Computed properties of SrPt2GaAl (I-4m2)

The starting structure is a calculated one from the Alexandria database (agm005017991).

r2SCAN: meta-GGA DFT (our DFT code), gave the structure
PBEsol: plane-wave DFT (our DFT code), relaxed for itself
RPA@r2SCAN: random-phase approximation (VASP), at the r2SCAN geometry

Computing times, on virtual CPUs of a shared AMD EPYC server
Method | k-points | One run
r2SCAN (our DFT code) | 9×9×9 | 58 s on 1 CPU
r2SCAN (VASP) | 9×9×9 | not given
PBEsol (our DFT code) | 9×9×9 | 37 s on 1 CPU
r2SCAN+rVV10 (VASP) | 9×9×9 | not given
OFR2 (VASP) | 9×9×9 | not given
HSE06 (our DFT code) | 7×7×7 | 52 s on 4 CPUs
RPA@r2SCAN (VASP) | n/a | not given
One run is the wall time to compute the 5-atom cell from scratch, at fixed geometry with those k-points, plus any analysis of its bands, orbitals and charges, which differs between methods. The RPA's time for a cell covers about twenty starts of its program, on the primitive cell and several k-meshes, which count as one run.

The RPA's numerical error is about 5 meV per atom in a crystal with a clear gap and 15 in one without, or at times three times that, so it doesn't resolve smaller differences. The density of states is a broadened average over interpolated bands, and can be 20% or more from the value at the Fermi level itself.

data_SrPt2GaAl
_symmetry_space_group_name_H-M 'I-4m2'
_symmetry_Int_Tables_number 119
_cell_length_a 4.23
_cell_length_b 4.23
_cell_length_c 11.141
_cell_angle_alpha 90
_cell_angle_beta 90
_cell_angle_gamma 90
loop_
_atom_site_label
_atom_site_fract_x
_atom_site_fract_y
_atom_site_fract_z
Al1 0 0.5 0.25
Ga1 0.5 0 0.25
Sr1 0 0 0
Pt1 0 0 0.3752

Property | Method and value
Formation energy (eV/atom) | r2SCAN gives −0.983, PBEsol gives −0.883, RPA@r2SCAN gives −0.909
Volume per atom (Å³) | r2SCAN gives 19.93, PBEsol gives 19.57
Bulk modulus (GPa) | PBEsol gives 103
Density of states at E_F (states/eV per atom) | r2SCAN gives 0.44, PBEsol gives 0.46
Shear modulus (GPa) | PBEsol gives 27
Debye temperature from elasticity (K) | PBEsol gives 208

It has no band gap in r2SCAN. It has none in HSE06 either.

At 0 K, PBEsol finds no imaginary vibration at the zone centre.